Relaxed structures: Sb

In pure Sb, every Sb atom was replaced by As, Sn or Bi. Each began in the structure of Sb, and the atoms and the lattice relaxed within its symmetry.

Sb (Pm-3m), unstable to distortion according to a learned potential, relaxed in PBEsol (GPAW):
{"group": "Pm-3m", "cell": {"a": 3.054}, "sites": [["Sb", "1a", 0, 0, 0]]}

Sb (Pm-3m), unstable to distortion according to a learned potential, relaxed in AM05 (VASP):
{"group": "Pm-3m", "cell": {"a": 3.062}, "sites": [["Sb", "1a", 0, 0, 0]]}

As (Pm-3m), unstable to distortion according to a learned potential, relaxed in AM05 (VASP):
{"group": "Pm-3m", "cell": {"a": 2.689}, "sites": [["As", "1a", 0, 0, 0]]}

Sn (Pm-3m), unstable to distortion according to a learned potential, relaxed in AM05 (VASP):
{"group": "Pm-3m", "cell": {"a": 3.033}, "sites": [["Sn", "1a", 0, 0, 0]]}

Bi (Pm-3m), unstable to distortion according to a learned potential, relaxed in AM05 (VASP):
{"group": "Pm-3m", "cell": {"a": 3.226}, "sites": [["Bi", "1a", 0, 0, 0]]}
